Relaxed structures: GeBi2S2Te2

Sheets with different numbers of (0001) layers were taken from layered GeBi2S2Te2, stacked as in the bulk. Each sheet stands free in vacuum, and its atoms and in-plane lattice relaxed.

GeBi2S2Te2 (R3m), relaxed in r2SCAN+rVV10 (our DFT code):
{"group": "R3m", "cell": {"a": 4.121, "c": 40.321}, "sites": [["Bi", "3a", 0, 0, 0.5755], ["Bi", "3a", 0, 0, 0.9986], ["Ge", "3a", 0, 0, 0.4349], ["S", "3a", 0, 0, 0.1265], ["S", "3a", 0, 0, 0.2888], ["Te", "3a", 0, 0, 0.7118], ["Te", "3a", 0, 0, 0.8638]]}

GeBi2S2Te2 (R3m), relaxed in rVV10 (our DFT code):
{"group": "R3m", "cell": {"a": 4.211, "c": 40.365}, "sites": [["Bi", "3a", 0, 0, 0.0021], ["Bi", "3a", 0, 0, 0.4259], ["Ge", "3a", 0, 0, 0.5631], ["S", "3a", 0, 0, 0.7117], ["S", "3a", 0, 0, 0.8709], ["Te", "3a", 0, 0, 0.138], ["Te", "3a", 0, 0, 0.2883]]}

GeBi2S2Te2 (R3m), relaxed in LDA (VASP):
{"group": "R3m", "cell": {"a": 4.087, "c": 38.49}, "sites": [["Bi", "3a", 0, 0, 0.001], ["Bi", "3a", 0, 0, 0.4267], ["Ge", "3a", 0, 0, 0.5643], ["S", "3a", 0, 0, 0.7116], ["S", "3a", 0, 0, 0.8706], ["Te", "3a", 0, 0, 0.1408], ["Te", "3a", 0, 0, 0.2849]]}

GeBi2S2Te2 (R3m), relaxed in optB88-vdW (SIESTA):
{"group": "R3m", "cell": {"a": 4.216, "c": 40.427}, "sites": [["Bi", "3a", 0, 0, 0.5743], ["Bi", "3a", 0, 0, 0.9977], ["Ge", "3a", 0, 0, 0.4367], ["S", "3a", 0, 0, 0.1296], ["S", "3a", 0, 0, 0.2881], ["Te", "3a", 0, 0, 0.7113], ["Te", "3a", 0, 0, 0.8621]]}

A sheet of GeBi2S2Te2 (R3m), 1 layer, relaxed in r2SCAN+rVV10 (our DFT code):
7
Lattice="4.1039 0 0 -2.0519 3.5541 0 0 0 23.784" pbc="T T F"
S 0 0 6.591
Ge 2.052 1.185 7.559
Te 0 2.369 9.894
Bi 0 0 11.751
S 2.052 1.185 13.579
Bi 0 2.369 15.387
Te 0 0 17.228

A sheet of GeBi2S2Te2 (R3m), 1 layer, relaxed in rVV10 (our DFT code):
7
Lattice="4.1828 0 0 -2.0914 3.6224 0 0 0 23.784" pbc="T T F"
S 0 0 6.466
Ge 2.091 1.207 7.439
Te 0 2.415 9.9
Bi 0 0 11.78
S 2.091 1.207 13.625
Bi 0 2.415 15.455
Te 0 0 17.323

A sheet of GeBi2S2Te2 (R3m), 1 layer, relaxed in LDA (VASP):
7
Lattice="4.0558 0 0 -2.0279 3.5124 0 0 0 23.784" pbc="T T F"
S 0 0 6.743
Ge 2.028 1.171 7.704
Te 0 2.342 9.837
Bi 0 0 11.72
S 2.028 1.171 13.527
Bi 0 2.342 15.301
Te 0 0 17.155

A sheet of GeBi2S2Te2 (R3m), 2 layers, relaxed in r2SCAN+rVV10 (our DFT code):
14
Lattice="4.1118 0 0 -2.0559 3.5609 0 0 0 37.2395" pbc="T T F"
S 0 0 6.506
Ge 2.056 1.187 7.472
Te 0 2.374 9.811
Bi 0 0 11.668
S 2.056 1.187 13.475
Bi 0 2.374 15.293
Te 0 0 17.128
S 2.056 1.187 20.156
Ge 0 2.374 21.133
Te 0 0 23.444
Bi 2.056 1.187 25.299
S 0 2.374 27.11
Bi 0 0 28.918
Te 2.056 1.187 30.752

A sheet of GeBi2S2Te2 (R3m), 2 layers, relaxed in rVV10 (our DFT code):
14
Lattice="4.1953 0 0 -2.0976 3.6332 0 0 0 37.2395" pbc="T T F"
S 0 0 6.366
Ge 2.098 1.211 7.339
Te 0 2.422 9.805
Bi 0 0 11.687
S 2.098 1.211 13.496
Bi 0 2.422 15.348
Te 0 0 17.204
S 2.098 1.211 20.046
Ge 0 2.422 21.048
Te 0 0 23.465
Bi 2.098 1.211 25.345
S 0 2.422 27.163
Bi 0 0 28.998
Te 2.098 1.211 30.855

A sheet of GeBi2S2Te2 (R3m), 2 layers, relaxed in LDA (VASP):
14
Lattice="4.0681 0 0 -2.0341 3.5231 0 0 0 37.2395" pbc="T T F"
S 0 0 6.968
Ge 2.034 1.174 7.926
Te 0 2.349 10.062
Bi 0 0 11.943
S 2.034 1.174 13.725
Bi 0 2.349 15.512
Te 0 0 17.364
S 2.034 1.174 19.971
Ge 0 2.349 20.98
Te 0 0 23.089
Bi 2.034 1.174 24.971
S 0 2.349 26.752
Bi 0 0 28.528
Te 2.034 1.174 30.37
